Computed properties of Sr2CuAgP2 (P-6m2)

Sr2CuAgP2 was derived from Sr2PdAgP2 (P-6m2) by replacing Pd by Cu.

How was it computed?
Our DFT code relaxed the cell in r2SCAN, with our DFT code's soft PAW datasets, plane waves to 500 eV, Gaussian smearing of 0.1 eV. That geometry also served for the hybrid HSE06 (our DFT code). A copy was also relaxed with PBEsol (our DFT code) and the machine-learned potential PET-OMat-S.

Computing times, on virtual CPUs of a shared AMD EPYC server
Method | k-points | One run
r2SCAN (our DFT code) | 11×11×5 | 76 s on 1 CPU
PBEsol (our DFT code) | 11×11×5 | 44 s on 1 CPU
r2SCAN-L (VASP) | 11×11×5 | not given
SCAN (GPAW) | 11×11×5 | not given
HSE06 (our DFT code) | 10×10×5 | 55 s on 8 CPUs
PET-OMat-S | n/a | under 1 s on 1 CPU
One run is the wall time to compute the 6-atom cell from scratch, at fixed geometry with those k-points, plus any analysis of its bands, orbitals and charges, which differs between methods.

The formation energy's elemental references include orthorhombic P.

Where are the atoms?
{"space_group": "P-6m2 (No. 187)", "abc_angstrom": [4.272, 4.272, 8.398], "angles": [90, 90, 120], "sites": [["P", "1d", 0.3333, 0.6667, 0.5], ["P", "1e", 0.6667, 0.3333, 0], ["Sr", "2g", 0, 0, 0.2469], ["Cu", "1c", 0.3333, 0.6667, 0], ["Ag", "1f", 0.6667, 0.3333, 0.5]]}

What does the calculation predict?
Property | Method and value
Band gap (eV) | r2SCAN gives 0.25, HSE06 gives 0.64, PBEsol gives 0.00
Formation energy (eV/atom) | r2SCAN gives −0.898, PBEsol gives −0.801, PET-OMat-S gives −0.774
Volume per atom (Å³) | r2SCAN gives 22.12, PBEsol gives 21.39, PET-OMat-S gives 22.48
Bulk modulus (GPa) | PBEsol gives 68, PET-OMat-S gives 54
Harmonic-mean electron mass (m_e) | HSE06 gives 0.698
Harmonic-mean hole mass (m_e) | HSE06 gives 0.15
Shear modulus (GPa) | PBEsol gives 42, PET-OMat-S gives 37
Debye temperature from elasticity (K) | PBEsol gives 337, PET-OMat-S gives 315

What is known of its stability?
At 0 K, PBEsol finds no imaginary vibration at the zone centre.